Relaxed structures: Cd6SSe2Te3

One point defect at a time was put into Cd6SSe2Te3: Te-on-Se antisite; S interstitial; Te interstitial. The perfect cell has 24 atoms. Its lattice was held, and the atoms relaxed.

Cd6SSe2Te3 (Pmm2), relaxed in HSE06:
{"group": "Pmm2", "cell": {"a": 4.47, "b": 13.415, "c": 6.286}, "sites": [["Cd", "1b", 0, 0.5, 0.2165], ["Cd", "1c", 0.5, 0, 0.7712], ["Cd", "2g", 0, 0.1681, 0.235], ["Cd", "2h", 0.5, 0.3404, 0.7714], ["S", "1d", 0.5, 0.5, 0.0013], ["Se", "2h", 0.5, 0.1698, 0.9992], ["Te", "1a", 0, 0, 0.5009], ["Te", "2g", 0, 0.3371, 0.4995]]}

A neutral Te-on-Se antisite in Cd6SSe2Te3 (Pmm2), 24-atom cell, relaxed in HSE06:
24
Lattice="-4.4703 0 -6.2863 4.4703 0 -6.2863 0 -13.4152 0" pbc="T T T"
Cd 0.001 -6.723 -11.228
Cd 0.004 -11.147 -11.109
Cd 0.096 -2.255 -11.011
Te -0.006 -13.375 -9.421
Te -0.002 -8.893 -9.438
Te -0.005 -4.564 -9.432
Cd 2.235 -13.275 -7.762
Cd 2.235 -8.852 -7.751
Cd 2.235 -4.698 -7.765
Cd -2.235 -13.41 -7.717
Cd -2.235 -8.848 -7.736
Cd -2.235 -4.573 -7.718
Se -2.235 -11.13 -6.298
Se 2.235 -11.079 -6.277
S 2.235 -6.764 -6.269
S -2.235 -6.716 -6.283
Se -2.235 -2.279 -6.3
Te 2.235 -2.276 -6.297
Cd -0.001 -6.723 -4.942
Cd -0.004 -11.147 -4.822
Cd -0.096 -2.255 -4.724
Te 0.002 -8.893 -3.152
Te 0.006 -13.375 -3.134
Te 0.005 -4.564 -3.145

A neutral Te-on-Se antisite in Cd6SSe2Te3 (Pmm2), 24-atom cell, relaxed in PBEsol:
24
Lattice="-4.4257 0 -6.2086 4.4257 0 -6.2086 0 -13.2795 0" pbc="T T T"
Cd 0.002 -6.655 -11.097
Cd 0.006 -11.033 -10.973
Cd 0.096 -2.233 -10.874
Te -0.005 -13.24 -9.304
Te -0.002 -8.801 -9.322
Te -0.005 -4.52 -9.315
Cd 2.213 -13.138 -7.66
Cd 2.213 -8.758 -7.656
Cd 2.213 -4.656 -7.666
Cd -2.213 -13.275 -7.619
Cd -2.213 -8.755 -7.639
Cd -2.213 -4.53 -7.622
Se -2.213 -11.015 -6.224
Se 2.213 -10.961 -6.197
S 2.213 -6.698 -6.185
S -2.213 -6.648 -6.203
Se -2.213 -2.258 -6.225
Te 2.213 -2.255 -6.22
Cd -0.002 -6.655 -4.888
Cd -0.006 -11.033 -4.764
Cd -0.096 -2.233 -4.665
Te 0.005 -13.24 -3.095
Te 0.002 -8.801 -3.113
Te 0.005 -4.52 -3.106

A neutral Te-on-Se antisite in Cd6SSe2Te3 (Pmm2), 24-atom cell, relaxed in r2SCAN:
24
Lattice="-4.4689 0 -6.2665 4.4689 0 -6.2665 0 -13.4093 0" pbc="T T T"
Cd 0.001 -6.721 -11.201
Cd 0.005 -11.141 -11.078
Cd 0.097 -2.254 -10.974
Te -0.006 -13.367 -9.39
Te -0.002 -8.888 -9.409
Te -0.005 -4.565 -9.402
Cd -2.234 -13.405 -7.688
Cd 2.234 -13.266 -7.732
Cd -2.234 -8.844 -7.71
Cd 2.234 -8.847 -7.727
Cd 2.234 -4.699 -7.738
Cd -2.234 -4.571 -7.691
Se -2.234 -11.124 -6.28
Se 2.234 -11.07 -6.256
S -2.234 -6.713 -6.262
Se -2.234 -2.279 -6.281
Te 2.234 -2.276 -6.277
S 2.234 -6.763 -6.246
Cd -0.001 -6.721 -4.934
Cd -0.005 -11.141 -4.811
Cd -0.097 -2.254 -4.708
Te 0.006 -13.367 -3.124
Te 0.002 -8.888 -3.142
Te 0.005 -4.565 -3.135

A neutral S interstitial in Cd6SSe2Te3 (Pmm2), 24-atom cell, relaxed in HSE06:
25
Lattice="-4.4703 0 -6.2863 4.4703 0 -6.2863 0 -13.4152 0" pbc="T T T"
Cd -0.098 -2.294 -11.22
Cd 0.08 -11.24 -11.068
Cd 0.374 -6.861 -11.053
Te -0.222 -4.553 -9.583
Te -0.025 -0.091 -9.457
Te 0.12 -9.027 -9.344
Cd 2.193 -13.338 -7.788
Cd 2.397 -9.17 -7.799
Cd 1.859 -4.09 -7.836
Cd -2.248 -0.059 -7.758
Cd -2.157 -8.915 -7.708
Cd -2.37 -4.603 -7.745
S 3.18 -7.05 -6.67
Se -2.207 -11.204 -6.313
S -2.114 -6.756 -6.344
Se -2.29 -2.317 -6.318
Se 2.31 -11.237 -6.221
Se 2.078 -2.027 -6.231
S 1.793 -5.736 -5.892
Cd 0.028 -11.249 -4.873
Cd -0.21 -6.697 -4.695
Cd -0.121 -2.29 -4.745
Te 0.158 -9.004 -3.222
Te -0.029 -0.006 -3.13
Te -0.244 -4.459 -2.994

A neutral S interstitial in Cd6SSe2Te3 (Pmm2), 24-atom cell, relaxed in PBEsol:
25
Lattice="-4.4257 0 -6.2086 4.4257 0 -6.2086 0 -13.2795 0" pbc="T T T"
Cd -0.079 -2.311 -11.099
Cd 0.397 -6.844 -10.951
Cd 0.096 -11.161 -10.93
Te -0.229 -4.555 -9.489
Te -0.011 -0.13 -9.346
Te 0.123 -8.961 -9.234
Cd 2.168 -13.169 -7.678
Cd 2.359 -9.041 -7.66
Cd -2.36 -4.56 -7.674
Cd 1.776 -4.025 -7.718
Cd -2.217 -0.066 -7.672
Cd -2.141 -8.831 -7.631
S 3.169 -6.905 -6.644
Se -2.182 -11.097 -6.251
S -2.066 -6.69 -6.297
Se -2.251 -2.306 -6.255
Se 2.281 -11.1 -6.113
Se 2.059 -1.981 -6.136
S 1.816 -5.61 -5.737
Cd 0.008 -11.135 -4.797
Cd -0.196 -6.619 -4.652
Cd -0.12 -2.284 -4.674
Te 0.131 -8.9 -3.172
Te -0.035 -0.011 -3.083
Te -0.282 -4.422 -2.938

A neutral S interstitial in Cd6SSe2Te3 (Pmm2), 24-atom cell, relaxed in r2SCAN:
25
Lattice="-4.4689 0 -6.2665 4.4689 0 -6.2665 0 -13.4093 0" pbc="T T T"
Cd -0.086 -2.307 -11.197
Cd 0.085 -11.243 -11.031
Cd 0.378 -6.868 -11.03
Te -0.221 -4.562 -9.557
Te -0.019 -0.103 -9.431
Te 0.118 -9.025 -9.315
Cd 2.193 -13.318 -7.762
Cd 2.395 -9.159 -7.77
Cd 1.836 -4.074 -7.795
Cd -2.16 -8.911 -7.681
Cd -2.375 -4.603 -7.729
Cd -2.243 -0.062 -7.735
S 3.176 -7.028 -6.668
Se -2.207 -11.202 -6.299
S -2.105 -6.751 -6.333
Se -2.278 -2.322 -6.305
Se 2.312 -11.224 -6.194
Se 2.081 -2.009 -6.201
S 1.794 -5.721 -5.844
Cd 0.024 -11.253 -4.866
Cd -0.214 -6.695 -4.673
Cd -0.117 -2.298 -4.728
Te 0.159 -9.006 -3.216
Te -0.028 -0.009 -3.119
Te -0.262 -4.456 -2.973

A neutral Te interstitial in Cd6SSe2Te3 (Pmm2), 24-atom cell, relaxed in HSE06:
25
Lattice="-4.4703 0 -6.2863 4.4703 0 -6.2863 0 -13.4152 0" pbc="T T T"
Cd -0.025 -11.065 -11.205
Cd 0.059 -2.106 -11.127
Cd 0.478 -6.525 -11.025
Te -0.02 -13.288 -9.472
Te -0.159 -8.822 -9.548
Te 0.031 -4.313 -9.425
Cd 2.262 -4.001 -7.883
Cd -2.236 -13.341 -7.769
Cd 1.838 -9.4 -7.759
Cd -2.351 -8.813 -7.758
Cd 2.196 -0.026 -7.835
Cd -2.184 -4.502 -7.706
Te 3.161 -6.408 -6.881
S -2.036 -6.659 -6.356
Se -2.241 -11.098 -6.325
Se -2.218 -2.204 -6.337
Se 2.149 -11.443 -6.178
Se 2.263 -2.066 -6.207
S 1.733 -7.905 -5.667
Cd -0.01 -2.187 -4.878
Cd -0.071 -11.176 -4.761
Cd -0.235 -6.797 -4.605
Te 0.114 -4.426 -3.214
Te -0.015 -0.034 -3.13
Te -0.249 -9.083 -2.953

A neutral Te interstitial in Cd6SSe2Te3 (Pmm2), 24-atom cell, relaxed in PBEsol:
25
Lattice="-4.4257 0 -6.2086 4.4257 0 -6.2086 0 -13.2795 0" pbc="T T T"
Cd 0.032 -10.905 -11.071
Cd 0.501 -6.424 -10.951
Cd 0.076 -2.051 -10.998
Te -0.008 -13.117 -9.365
Te -0.135 -8.682 -9.438
Te 0.007 -4.258 -9.342
Cd -2.205 -13.202 -7.684
Cd -2.331 -8.729 -7.701
Cd 2.17 -3.963 -7.734
Cd 2.166 -0.043 -7.726
Cd 1.777 -9.309 -7.611
Cd -2.185 -4.464 -7.643
Te 3.115 -6.373 -6.852
Se -2.176 -10.977 -6.266
S -1.98 -6.601 -6.323
Se -2.199 -2.186 -6.287
Se 2.169 -11.346 -6.073
Se 2.219 -2.042 -6.084
S 1.768 -7.872 -5.493
Cd -0.05 -2.182 -4.794
Cd -0.041 -11.063 -4.698
Cd -0.228 -6.751 -4.562
Te 0.049 -4.41 -3.15
Te -0.022 -0.04 -3.082
Te -0.276 -9.003 -2.901

A neutral Te interstitial in Cd6SSe2Te3 (Pmm2), 24-atom cell, relaxed in r2SCAN:
25
Lattice="-4.4689 0 -6.2665 4.4689 0 -6.2665 0 -13.4093 0" pbc="T T T"
Cd 0.011 -11.028 -11.175
Cd 0.064 -2.082 -11.1
Cd 0.478 -6.504 -11.027
Te -0.136 -8.792 -9.514
Te -0.008 -13.259 -9.447
Te 0.018 -4.301 -9.415
Cd 2.246 -3.98 -7.869
Cd -2.225 -13.33 -7.75
Cd -2.346 -8.808 -7.752
Cd 2.199 -0.029 -7.809
Cd 1.818 -9.411 -7.694
Cd -2.19 -4.503 -7.69
Te 3.114 -6.403 -6.869
S -2.022 -6.661 -6.353
Se -2.211 -11.088 -6.314
Se -2.222 -2.202 -6.333
Se 2.258 -2.062 -6.178
Se 2.175 -11.457 -6.133
S 1.726 -7.914 -5.601
Cd -0.024 -2.196 -4.875
Cd -0.054 -11.184 -4.742
Cd -0.264 -6.823 -4.562
Te 0.102 -4.434 -3.211
Te -0.011 -0.052 -3.118
Te -0.262 -9.113 -2.919
